Monoclinic PbHgSe2 from first principles

PbHgSe2 was modelled from PbZnSe2 (Cm; itself made from InSe by substitution) by replacing Zn by Hg.

r2SCAN+rVV10: meta-GGA DFT (VASP), gave the structure
HSE06@PBE: hybrid DFT (GPAW), at the r2SCAN+rVV10 geometry
rev-vdW-DF2: plane-wave DFT (VASP), relaxed for itself
mBJ: DFT with a model potential (VASP), at the r2SCAN+rVV10 geometry

Computing times, on virtual CPUs of a shared Intel Xeon server
Method | k-points | One run
r2SCAN+rVV10 (VASP) | 7×7×6 | not given
rev-vdW-DF2 (VASP) | 7×7×6 | not given
mBJ (VASP) | 7×7×6 | not given
HSE06@PBE (GPAW) | 4×4×4 | 3.4 min on 2 CPUs
One run is the wall time to compute the 4-atom cell from scratch, at fixed geometry with those k-points, plus any analysis of its bands, orbitals and charges, which differs between methods.

A machine-learned potential finds that this structure, once disturbed, distorts and gains at least 80 meV per atom. Spin-orbit coupling is left out of the properties listed below, though the crystal holds Hg and Pb.

The crystal is monoclinic (Cm). Its primitive cell in fractional coordinates:
a, b, c = 6.326, 6.326, 4.579 Å; α, β, γ = 89.81°, 89.81°, 39.51°
Hg 0.8387 0.8387 0.8945
Se 0.6399 0.6399 0.6597
Se 0.3851 0.3851 0.209
Pb 0.1363 0.1363 0.2368

Hg has 3 Se at 2.60 to 2.64 Å; Pb has 3 Se at 2.89 to 2.96 Å.

Property | r2SCAN+rVV10 | HSE06@PBE | rev-vdW-DF2 | mBJ
Band gap (eV) | 0.80 | 1.05 | 0.50 | 1.12
Formation energy (eV/atom) | −0.310 | n/a | −0.222 | n/a
Volume per atom (Å³) | 29.15 | n/a | 28.91 | n/a
Harmonic-mean electron mass (m_e) | 0.521 | n/a | 0.732 | 0.476
Harmonic-mean hole mass (m_e) | 0.49 | n/a | n/a | 0.60

In r2SCAN+rVV10 the gap is indirect; the valence edge is mainly Se p; the conduction edge is mainly Se p. Local-orbital LDA in the program CP2K disagrees on the harmonic-mean electron mass, giving 1.018 m_e.